Relaxed structures: Ta3WMo2

A uniaxial stress strained Ta3WMo2 along [010]. Positive strain is tensile. Indices refer to the conventional cell of the ordered crystal (Amm2). The atoms and the rest of the lattice relaxed, so that the only stress is the imposed one.

Ta3WMo2 (Amm2), -0.75% uniaxial strain along [010], relaxed in r2SCAN:
{"group": "Amm2", "cell": {"a": 3.209, "b": 4.604, "c": 13.554}, "sites": [["Mo", "2a", 0, 0, 0.333], ["Mo", "2b", 0.5, 0, 0.8362], ["Ta", "2a", 0, 0, 0.6704], ["Ta", "2b", 0.5, 0, 0.1673], ["Ta", "2b", 0.5, 0, 0.4964], ["W", "2a", 0, 0, 0.9967]]}

Ta3WMo2 (Amm2), -0.75% uniaxial strain along [010], relaxed in PBEsol:
{"group": "Amm2", "cell": {"a": 3.193, "b": 4.562, "c": 13.494}, "sites": [["Mo", "2a", 0, 0, 0.3332], ["Mo", "2b", 0.5, 0, 0.8359], ["Ta", "2a", 0, 0, 0.6701], ["Ta", "2b", 0.5, 0, 0.1674], ["Ta", "2b", 0.5, 0, 0.4966], ["W", "2a", 0, 0, 0.9969]]}

Ta3WMo2 (Amm2), -1.5% uniaxial strain along [010], relaxed in r2SCAN:
{"group": "Amm2", "cell": {"a": 3.215, "b": 4.569, "c": 13.602}, "sites": [["Mo", "2a", 0, 0, 0.3331], ["Mo", "2b", 0.5, 0, 0.8361], ["Ta", "2a", 0, 0, 0.6703], ["Ta", "2b", 0.5, 0, 0.1673], ["Ta", "2b", 0.5, 0, 0.4965], ["W", "2a", 0, 0, 0.9967]]}

Ta3WMo2 (Amm2), -1.5% uniaxial strain along [010], relaxed in PBEsol:
{"group": "Amm2", "cell": {"a": 3.199, "b": 4.527, "c": 13.538}, "sites": [["Mo", "2a", 0, 0, 0.3332], ["Mo", "2b", 0.5, 0, 0.8358], ["Ta", "2a", 0, 0, 0.67], ["Ta", "2b", 0.5, 0, 0.1673], ["Ta", "2b", 0.5, 0, 0.4967], ["W", "2a", 0, 0, 0.9969]]}

Ta3WMo2 (Amm2), -2.25% uniaxial strain along [010], relaxed in r2SCAN:
{"group": "Amm2", "cell": {"a": 3.221, "b": 4.534, "c": 13.657}, "sites": [["Mo", "2a", 0, 0, 0.3331], ["Mo", "2b", 0.5, 0, 0.8361], ["Ta", "2a", 0, 0, 0.6702], ["Ta", "2b", 0.5, 0, 0.1672], ["Ta", "2b", 0.5, 0, 0.4967], ["W", "2a", 0, 0, 0.9968]]}

Ta3WMo2 (Amm2), -2.25% uniaxial strain along [010], relaxed in PBEsol:
{"group": "Amm2", "cell": {"a": 3.207, "b": 4.493, "c": 13.585}, "sites": [["Mo", "2a", 0, 0, 0.3332], ["Mo", "2b", 0.5, 0, 0.8357], ["Ta", "2a", 0, 0, 0.6699], ["Ta", "2b", 0.5, 0, 0.1673], ["Ta", "2b", 0.5, 0, 0.4968], ["W", "2a", 0, 0, 0.997]]}

Ta3WMo2 (Amm2), -2.25% uniaxial strain along [010], other dimensions held, relaxed in r2SCAN:
{"group": "Amm2", "cell": {"a": 3.204, "b": 4.534, "c": 13.51}, "sites": [["Mo", "2a", 0, 0, 0.3331], ["Mo", "2b", 0.5, 0, 0.8359], ["Ta", "2a", 0, 0, 0.6701], ["Ta", "2b", 0.5, 0, 0.1673], ["Ta", "2b", 0.5, 0, 0.4967], ["W", "2a", 0, 0, 0.9969]]}

Ta3WMo2 (Amm2), -2.25% uniaxial strain along [010], other dimensions held, relaxed in PBEsol:
{"group": "Amm2", "cell": {"a": 3.187, "b": 4.493, "c": 13.451}, "sites": [["Mo", "2a", 0, 0, 0.3332], ["Mo", "2b", 0.5, 0, 0.8356], ["Ta", "2a", 0, 0, 0.6698], ["Ta", "2b", 0.5, 0, 0.1673], ["Ta", "2b", 0.5, 0, 0.4969], ["W", "2a", 0, 0, 0.9971]]}
